Computed properties of Sn3PbSe2Te2 (Fmm2)

This crystal was derived from Pb2SeTe (Pmm2) by replacing 75% of the Pb by Sn in an ordered pattern.

How was it computed?
We optimised the atoms and lattice with plane-wave r2SCAN in our DFT code, keeping the symmetry. We then ran the hybrid PBE0 (our DFT code) on the result. For comparison we relaxed it with PBEsol (our DFT code) and r2SCAN+rVV10+SOC (our DFT code).

Computing times, on virtual CPUs of a shared Intel Xeon server
Method | k-points | One run
r2SCAN (our DFT code) | 4×4×4 | 2 min on 1 CPU
r2SCAN (VASP) | 4×4×4 | not given
PBEsol (our DFT code) | 4×4×4 | 64 s on 1 CPU
SCAN+rVV10 (VASP) | 4×4×4 | not given
r2SCAN+rVV10+SOC (our DFT code) | 4×4×4 | 3.4 min on 2 CPUs
HSE06 (our DFT code) | 2×2×2 | 88 s on 1 CPU
PBE0 (our DFT code) | 2×2×2 | 1.7 min on 1 CPU
One run is the wall time to compute the 8-atom cell from scratch, at fixed geometry with those k-points, plus any analysis of its bands, orbitals and charges, which differs between methods.

PBE0 is a global hybrid on PBE. PBE0 typically makes a semiconductor's gap 0.5 eV too wide.

Where are the atoms?
data_Sn3PbSe2Te2
_symmetry_space_group_name_H-M 'Fmm2'
_symmetry_Int_Tables_number 42
_cell_length_a 8.766
_cell_length_b 12.482
_cell_length_c 9.178
_cell_angle_alpha 90
_cell_angle_beta 90
_cell_angle_gamma 90
loop_
_atom_site_label
_atom_site_fract_x
_atom_site_fract_y
_atom_site_fract_z
Se1 0 0.2465 0.2966
Te1 0.2472 0 0.0343
Sn1 0.25 0.25 0.4951
Pb1 0 0 0.7722
Sn2 0 0 0.2688

What is known of its stability?
The polar vibrations of monochalcogenides of Ge, Sn or Pb are sensitive to the pseudopotential, the basis and, with a narrow gap or none, the k-mesh. Under one functional, two programs can differ on them by tens of cm⁻¹, and even on whether the cell is stable, so a difference between methods needn't come from the functional. At 0 K, PBEsol finds a vibration that is very soft or unstable. Its r2SCAN energy of mixing from Pb2SeTe and Sn2SeTe in the Pmm2 structure is +4 meV/atom.

What does the calculation predict?
Property | Method and value
Band gap (eV) | r2SCAN gives 0.00, PBE0 gives 0.73, PBEsol gives 0.00, r2SCAN+rVV10+SOC gives 0.00
Formation energy (eV/atom) | r2SCAN gives −0.371, PBEsol gives −0.353, r2SCAN+rVV10+SOC gives −0.353
Volume per atom (Å³) | r2SCAN gives 31.38, PBEsol gives 29.78, r2SCAN+rVV10+SOC gives 30.55

It has no band gap in r2SCAN.